Relaxed structures: GaN

In GaN, one Ga atom in 18 was replaced by Cu, Se or Eu. All runs used one cell of 36 atoms, in which the atoms and the lattice relaxed.

Cu substituting for Ga in GaN (P63mc), 1 in 18, spin-polarized, relaxed in PBEsol:
{"group": "R3m", "cell": {"a": 9.551, "c": 15.545}, "sites": [["Cu", "3a", 0, 0, 0.8888], ["Ga", "3a", 0, 0, 0.2221], ["Ga", "3a", 0, 0, 0.5554], ["Ga", "9b", 0.2217, 0.1108, 0.7226], ["Ga", "9b", 0.2221, 0.4443, 0.7216], ["Ga", "9b", 0.2222, 0.1111, 0.389], ["Ga", "18c", 0.0003, 0.3329, 0.889], ["N", "3a", 0, 0, 0.0156], ["N", "3a", 0, 0, 0.3477], ["N", "3a", 0, 0, 0.6809], ["N", "9b", 0.2204, 0.4408, 0.5143], ["N", "9b", 0.2221, 0.1111, 0.1809], ["N", "9b", 0.2222, 0.4444, 0.1812], ["N", "18c", 0.0001, 0.3336, 0.0145]]}

Cu substituting for Ga in GaN (P63mc), 1 in 18, spin-polarized, relaxed in r2SCAN:
{"group": "R3m", "cell": {"a": 9.56, "c": 15.525}, "sites": [["Cu", "3a", 0, 0, 0.8881], ["Ga", "3a", 0, 0, 0.222], ["Ga", "3a", 0, 0, 0.5556], ["Ga", "9b", 0.2219, 0.4437, 0.7213], ["Ga", "9b", 0.222, 0.111, 0.7227], ["Ga", "9b", 0.2221, 0.111, 0.3891], ["Ga", "18c", 0.0005, 0.3334, 0.889], ["N", "3a", 0, 0, 0.0151], ["N", "3a", 0, 0, 0.3478], ["N", "3a", 0, 0, 0.6814], ["N", "9b", 0.2196, 0.4391, 0.5146], ["N", "9b", 0.2219, 0.111, 0.1808], ["N", "9b", 0.2222, 0.1111, 0.5147], ["N", "18c", 0.0002, 0.3331, 0.3479]]}

Se substituting for Ga in GaN (P63mc), 1 in 18, spin-polarized, relaxed in PBEsol:
36
Lattice="-0.0092 5.5429 5.2289 -4.7957 2.7794 -5.2289 -4.8045 -2.7739 5.24" pbc="T T T"
N -6.411 1.854 -3.256
N -3.219 1.863 -3.263
N -4.842 4.611 -3.023
N -7.881 0.832 -0.73
N -1.751 0.848 -0.714
N -4.809 0.931 -0.636
N -6.436 3.691 -0.612
N -3.215 3.693 -0.604
N -4.824 6.48 -0.604
Ga -3.202 1.842 0.013
Ga -6.389 1.85 0.012
Ga -4.827 4.62 0.007
N -4.82 -0.924 1.967
N -6.442 1.846 1.968
N -3.219 1.851 1.973
N -8.037 4.608 1.968
N -4.826 4.62 1.98
N -1.614 4.612 1.966
Ga -4.832 0.936 2.564
Ga -6.429 3.695 2.623
Ga -3.22 3.699 2.628
Ga -4.821 6.472 2.628
Ga -7.999 0.908 2.688
Ga -1.663 0.898 2.656
N -4.839 1.089 4.498
N -6.428 3.696 4.59
N -3.217 3.7 4.593
Ga -3.211 1.873 5.241
Ga -4.822 4.623 5.222
Ga -1.624 4.637 5.242
Ga -6.446 1.869 5.254
Ga -8.019 4.593 5.254
Se -4.503 -0.741 5.377
Ga -3.223 3.678 7.793
Ga -4.832 0.949 7.917
Ga -6.431 3.693 7.852

Se substituting for Ga in GaN (P63mc), 1 in 18, spin-polarized, relaxed in r2SCAN:
36
Lattice="-0.0095 5.543 5.232 -4.7956 2.7798 -5.232 -4.8069 -2.7753 5.2448" pbc="T T T"
N -6.413 1.855 -3.257
N -3.218 1.864 -3.266
N -4.845 4.61 -3.001
N -7.881 0.832 -0.734
N -1.769 0.837 -0.723
N -4.809 0.931 -0.636
N -6.438 3.69 -0.607
N -3.212 3.692 -0.602
N -4.823 6.482 -0.602
Ga -6.388 1.849 0.013
Ga -3.205 1.846 0.017
Ga -4.828 4.62 0.006
N -4.821 -0.925 1.968
N -6.445 1.844 1.97
N -3.219 1.85 1.975
N -8.04 4.607 1.97
N -4.827 4.62 1.983
N -1.614 4.612 1.966
Ga -4.834 0.936 2.564
Ga -6.432 3.694 2.623
Ga -3.22 3.698 2.628
Ga -4.822 6.473 2.628
Ga -8.004 0.907 2.694
Ga -1.663 0.898 2.662
N -4.839 1.09 4.498
N -6.43 3.695 4.593
N -3.217 3.701 4.596
Ga -3.212 1.874 5.245
Ga -4.824 4.622 5.223
Ga -1.623 4.632 5.249
Ga -6.447 1.867 5.258
Ga -8.021 4.594 5.258
Se -4.492 -0.735 5.382
Ga -6.432 3.693 7.85
Ga -3.225 3.676 7.796
Ga -4.835 0.945 7.926

Eu substituting for Ga in GaN (P63mc), 1 in 18, spin-polarized, relaxed in PBEsol:
{"group": "R3m", "cell": {"a": 9.654, "c": 15.685}, "sites": [["Eu", "3a", 0, 0, 0.8881], ["Ga", "3a", 0, 0, 0.2216], ["Ga", "3a", 0, 0, 0.5555], ["Ga", "9b", 0.2192, 0.4383, 0.386], ["Ga", "9b", 0.2209, 0.4418, 0.7261], ["Ga", "9b", 0.2222, 0.4444, 0.0553], ["Ga", "18c", 0.0043, 0.3355, 0.2219], ["N", "3a", 0, 0, 0.031], ["N", "3a", 0, 0, 0.3478], ["N", "3a", 0, 0, 0.6837], ["N", "9b", 0.2083, 0.4166, 0.5079], ["N", "9b", 0.2208, 0.4416, 0.8506], ["N", "9b", 0.2217, 0.1108, 0.5145], ["N", "18c", 0.0006, 0.3313, 0.0135]]}

Eu substituting for Ga in GaN (P63mc), 1 in 18, spin-polarized, relaxed in r2SCAN:
{"group": "R3m", "cell": {"a": 9.658, "c": 15.688}, "sites": [["Eu", "3a", 0, 0, 0.8882], ["Ga", "3a", 0, 0, 0.2216], ["Ga", "3a", 0, 0, 0.5554], ["Ga", "9b", 0.2191, 0.4382, 0.386], ["Ga", "9b", 0.2209, 0.4418, 0.7263], ["Ga", "9b", 0.2222, 0.4444, 0.0552], ["Ga", "18c", 0.0046, 0.3357, 0.2218], ["N", "3a", 0, 0, 0.0314], ["N", "3a", 0, 0, 0.3479], ["N", "3a", 0, 0, 0.6837], ["N", "9b", 0.2081, 0.4163, 0.5078], ["N", "9b", 0.2207, 0.4415, 0.8507], ["N", "9b", 0.2216, 0.1108, 0.5145], ["N", "18c", 0.0005, 0.3312, 0.0134]]}
